ZrTaTi2Ge2 (P4mm)

ZrTaTi2Ge2 was modelled from ZrTaV2Ge2 (P4mm) by replacing V by Ti.

Method
Our DFT code relaxed the cell in r2SCAN, with our DFT code's soft PAW datasets, plane waves to 500 eV, Gaussian smearing of 0.1 eV. That geometry also served for RPA@r2SCAN (VASP). A copy was also relaxed with the hybrid HSE06 (our DFT code) and PBEsol (our DFT code).

Computing times, on virtual CPUs of a shared AMD EPYC server
Method | k-points | One run
r2SCAN (our DFT code) | 10×10×5 | 67 s on 1 CPU
PBEsol (our DFT code) | 10×10×5 | 56 s on 1 CPU
LAK (VASP) | 10×10×5 | not given
r2SCAN-L (VASP) | 10×10×5 | not given
HSE06 (our DFT code) | 8×8×4 | 47 s on 4 CPUs
RPA@r2SCAN (VASP) | n/a | not given
PBEsol+DMFT (w2dynamics) | 12×12×6 | not given
One run is the wall time to compute the 6-atom cell from scratch, at fixed geometry with those k-points, plus any analysis of its bands, orbitals and charges, which differs between methods. The RPA's time for a cell covers about twenty starts of its program, on the primitive cell and several k-meshes, which count as one run. DMFT's k-points and times are for primitive cells, which can have fewer atoms, and one run covers its bands and all the iterations of its loop.

The RPA's numerical error is about 5 meV per atom in a crystal with a clear gap and 15 in one without, or at times three times that, so it doesn't resolve smaller differences. HSE06 tends to make a metal's bands too wide and its moments too large, so a GGA is often nearer to measurement. The density of states is a broadened average over interpolated bands, and can be 20% or more from the value at the Fermi level itself.

Properties
Property | r2SCAN | HSE06 | PBEsol | RPA@r2SCAN
Formation energy (eV/atom) | −0.636 | −0.657 | −0.648 | −0.615
Volume per atom (Å³) | 17.06 | 16.96 | 16.67 | n/a
Bulk modulus (GPa) | n/a | 159 | 158 | n/a
Density of states at E_F (states/eV per atom) | 0.68 | 0.51 | 0.71 | n/a
Shear modulus (GPa) | n/a | n/a | 74 | n/a
Highest phonon at Γ (cm⁻¹) | 360 | 379 | 356 | n/a

It has no band gap in r2SCAN, and the states at the Fermi level are mainly Ti d. It has none in HSE06 either. Dynamical mean-field theory (PBEsol+DMFT in w2dynamics; U = 3.7 eV and J = 0.57 eV on Ti d) describes the paramagnet at 600 K. Such results depend on U and J. The paramagnet is a Fermi liquid. It has a mass enhancement of 1.2 and no large unscreened d moment.

Stability
At 0 K, r2SCAN finds no imaginary vibration at the zone centre.

Structure
{"space_group": "P4mm (No. 99)", "abc_angstrom": [3.722, 3.722, 7.391], "angles": [90, 90, 90], "sites": [["Ti", "2c", 0, 0.5, 0.6305], ["Ge", "1a", 0, 0, 0.3732], ["Ge", "1b", 0.5, 0.5, 0.8931], ["Zr", "1a", 0, 0, 0.0027], ["Ta", "1b", 0.5, 0.5, 0.2727]]}